Relaxed structures: VNi3

Films of VNi3 with (100) faces were cut to different thicknesses. Each has the bulk's composition, and bare surfaces. The in-plane lattice was held at the bulk's, and all atoms relaxed.

The (100) surface of VNi3 (I4/mmm), 3.5 Å film, relaxed in PBE:
8
Lattice="3.5293 0 0 0 7.2139 0 0 0 14.7646" pbc="T T F"
Ni 1.765 0 6.451
Ni 0 1.903 6.533
Ni 0 5.311 6.533
V 1.765 3.607 6.781
V 0 0 7.984
Ni 1.765 1.704 8.232
Ni 1.765 5.51 8.232
Ni 0 3.607 8.314

The (100) surface of VNi3 (I4/mmm), 5.3 Å film, relaxed in PBE:
12
Lattice="3.5293 0 0 0 7.2139 0 0 0 16.5293" pbc="T T F"
Ni 1.765 0 6.557
Ni 0 1.879 6.551
V 1.765 3.607 6.558
Ni 0 5.335 6.551
V 0 0 8.265
Ni 1.765 1.866 8.265
Ni 0 3.607 8.265
Ni 1.765 5.348 8.265
Ni 1.765 0 9.972
Ni 0 1.879 9.978
V 1.765 3.607 9.971
Ni 0 5.335 9.978

The (100) surface of VNi3 (I4/mmm), 7.1 Å film, relaxed in PBE:
16
Lattice="3.5293 0 0 0 7.2139 0 0 0 18.2939" pbc="T T F"
Ni 1.765 0 6.508
Ni 0 1.901 6.547
Ni 0 5.313 6.547
V 1.765 3.607 6.626
V 0 0 8.137
Ni 1.765 1.831 8.271
Ni 0 3.607 8.289
Ni 1.765 5.383 8.271
Ni 1.765 0 10.005
Ni 0 1.776 10.023
Ni 0 5.438 10.023
V 1.765 3.607 10.156
V 0 0 11.668
Ni 1.765 1.706 11.747
Ni 1.765 5.508 11.747
Ni 0 3.607 11.786
